Relaxed structures: H4FeO2Cl2

In H4FeO2Cl2, every Fe atom was replaced by Mg, Mn or Co. Each began in the structure of H4FeO2Cl2, and the atoms and the lattice relaxed within its symmetry.

H4FeO2Cl2 (C2/m), spin-polarized, relaxed in AM05 (SIESTA):
{"group": "C2/m", "cell": {"a": 7.636, "b": 8.352, "c": 3.474, "beta": 101.51}, "sites": [["Cl", "4i", 0.2365, 0, 0.5968], ["Fe", "2a", 0, 0, 0], ["H", "8j", 0.0937, 0.3129, 0.1556], ["O", "4g", 0, 0.2414, 0]]}

H4MgO2Cl2 (C2/m), relaxed in PBE (our DFT code):
{"group": "C2/m", "cell": {"a": 8.183, "b": 8.508, "c": 3.733, "beta": 106.44}, "sites": [["Cl", "4i", 0.2241, 0, 0.6258], ["H", "8j", 0.0917, 0.3095, 0.1423], ["Mg", "2a", 0, 0, 0], ["O", "4g", 0, 0.2403, 0]]}

H4MgO2Cl2 (C2/m), relaxed in AM05 (SIESTA):
{"group": "C2/m", "cell": {"a": 8.134, "b": 8.368, "c": 3.721, "beta": 107.36}, "sites": [["Cl", "4i", 0.2282, 0, 0.6404], ["H", "8j", 0.0963, 0.3141, 0.1383], ["Mg", "2a", 0, 0, 0], ["O", "4g", 0, 0.242, 0]]}

H4MnO2Cl2 (C2/m), spin-polarized, relaxed in PBE (our DFT code):
{"group": "C2/m", "cell": {"a": 8.166, "b": 8.692, "c": 3.755, "beta": 105.73}, "sites": [["Cl", "4i", 0.225, 0, 0.6198], ["H", "8j", 0.0909, 0.3136, 0.1428], ["Mn", "2a", 0, 0, 0], ["O", "4g", 0, 0.2461, 0]]}

H4MnO2Cl2 (C2/m), spin-polarized, relaxed in AM05 (SIESTA):
{"group": "C2/m", "cell": {"a": 7.77, "b": 8.492, "c": 3.713, "beta": 104.0}, "sites": [["Cl", "4i", 0.235, 0, 0.6081], ["H", "8j", 0.093, 0.3158, 0.1516], ["Mn", "2a", 0, 0, 0], ["O", "4g", 0, 0.2449, 0]]}

H4CoO2Cl2 (Immm), spin-polarized, relaxed in PBE (our DFT code) (doubtful: the cell's symmetry or starting geometry may have kept it from a lower structure):
{"group": "Immm", "cell": {"a": 3.605, "b": 8.109, "c": 8.32}, "sites": [["Cl", "4h", 0, 0.2874, 0.5], ["Co", "2a", 0, 0, 0], ["H", "8l", 0, 0.0983, 0.3118], ["O", "4i", 0, 0, 0.2421]]}

H4CoO2Cl2 (Immm), spin-polarized, relaxed in r2SCAN (our DFT code) (doubtful: the cell's symmetry or starting geometry may have kept it from a lower structure):
{"group": "Immm", "cell": {"a": 3.532, "b": 8.128, "c": 8.278}, "sites": [["Cl", "4h", 0, 0.2867, 0.5], ["Co", "2a", 0, 0, 0], ["H", "8l", 0, 0.0971, 0.3108], ["O", "4i", 0, 0, 0.2419]]}

H4CoO2Cl2 (Immm), spin-polarized, relaxed in AM05 (SIESTA) (doubtful: the cell's symmetry or starting geometry may have kept it from a lower structure):
{"group": "Immm", "cell": {"a": 3.537, "b": 7.922, "c": 8.103}, "sites": [["Cl", "4h", 0, 0.2843, 0.5], ["Co", "2a", 0, 0, 0], ["H", "8l", 0, 0.1024, 0.315], ["O", "4i", 0, 0, 0.2419]]}
